Computed properties of Cu4Se (P-421c)

This crystal was derived from Pd4Se (P-421c) by replacing Pd by Cu.

Method
VASP relaxed the cell in PBEsol, with PBE PAW potentials (Cu, Se), a 500 eV cutoff, Gaussian smearing of 0.1 eV. A copy was also relaxed with the machine-learned potential SevenNet-0.

Computing times, on virtual CPUs of a shared Intel Xeon server
Method | k-points | One run
PBEsol (VASP) | 7×7×6 | 2.6 min on 1 CPU
r2SCAN (VASP) | 7×7×6 | 5.9 min on 2 CPUs
SevenNet-0 | n/a | under 1 s on 1 CPU
One run is the wall time to compute the 10-atom cell from scratch, at fixed geometry with those k-points, plus any analysis of its bands, orbitals and charges, which differs between methods.

The cell's proportions changed by 30% as it relaxed. A machine-learned potential finds that this structure, once disturbed, distorts and gains at least 109 meV per atom. The density of states is a broadened average over interpolated bands, and can be 20% or more from the value at the Fermi level itself.

Structure
Tetragonal, P-421c (No. 114), with a = 4.637 Å, c = 6.496 Å
Se 2a (0, 0, 0)
Cu 8e (0.122, 0.228, 0.350)

Stability
At 0 K, SevenNet-0 finds it unstable, with imaginary vibration at the zone centre (down to 31i cm⁻¹). In PBEsol it is unstable against its elements.

Properties
Property | Method and value
Formation energy (eV/atom) | PBEsol gives 0.206, SevenNet-0 gives 0.158
Volume per atom (Å³) | PBEsol gives 13.97, SevenNet-0 gives 14.35
Density of states within 0.4 eV of E_F (states/eV per atom) | PBEsol gives 0.24

It has no band gap in PBEsol.